Relaxed structures: CaCO

The outermost plane of C on both faces of a (100) film of CaCO was replaced by B, Si or Ge. The film has 15 atoms in its cell. They relaxed, at the in-plane lattice that an earlier step gave it.

A (100) film of CaCO, about 9 Å thick, relaxed in PBEsol (GPAW):
15
Lattice="3.6157 0 0 0 6.0543 0 0 0 20.2304" pbc="T T F"
O 1.808 0.558 6.345
C 1.808 5.384 6.427
Ca 1.808 3.001 6.746
Ca 0 0.042 8.272
C 0 2.401 8.272
O 0 3.731 8.286
O 1.808 0.658 10.115
Ca 1.808 3.02 10.115
C 1.808 5.439 10.115
O 0 3.731 11.944
Ca 0 0.042 11.958
C 0 2.401 11.958
Ca 1.808 3.001 13.484
C 1.808 5.384 13.804
O 1.808 0.558 13.885

A (100) film of CaCO, about 9 Å thick, with B for the outermost C, relaxed in PBEsol (GPAW):
15
Lattice="3.6157 0 0 0 6.0543 0 0 0 20.5425" pbc="T T F"
B 1.808 5.338 6.194
O 1.808 0.498 6.551
Ca 1.808 2.813 6.838
O 0 3.826 8.223
C 0 2.502 8.437
Ca 0 0.126 8.479
O 1.808 0.684 10.271
Ca 1.808 3.021 10.271
C 1.808 5.444 10.271
Ca 0 0.126 12.063
C 0 2.502 12.106
O 0 3.826 12.32
Ca 1.808 2.813 13.704
O 1.808 0.498 13.992
B 1.808 5.338 14.349

A (100) film of CaCO, about 9 Å thick, with Si for the outermost C, relaxed in PBEsol (GPAW):
15
Lattice="3.6157 0 0 0 6.0543 0 0 0 20.5425" pbc="T T F"
Si 1.808 5.398 5.546
Ca 1.808 2.361 6.442
O 1.808 0.18 7.028
C 0 2.681 8.234
Ca 0 0.164 8.479
O 0 3.884 8.7
O 1.808 0.96 10.271
Ca 1.808 3.32 10.271
C 1.808 5.736 10.271
O 0 3.884 11.843
Ca 0 0.164 12.063
C 0 2.681 12.309
O 1.808 0.18 13.514
Ca 1.808 2.361 14.1
Si 1.808 5.398 14.996

A (100) film of CaCO, about 9 Å thick, with Ge for the outermost C, relaxed in PBEsol (GPAW):
15
Lattice="3.6157 0 0 0 6.0543 0 0 0 20.5425" pbc="T T F"
Ge 1.808 5.406 5.378
Ca 1.808 2.372 6.487
O 1.808 0.234 7.038
C 0 2.666 8.282
Ca 0 0.152 8.418
O 0 3.888 8.697
O 1.808 0.917 10.271
Ca 1.808 3.29 10.271
C 1.808 5.712 10.271
O 0 3.888 11.845
Ca 0 0.152 12.124
C 0 2.666 12.26
O 1.808 0.234 13.504
Ca 1.808 2.372 14.056
Ge 1.808 5.406 15.164
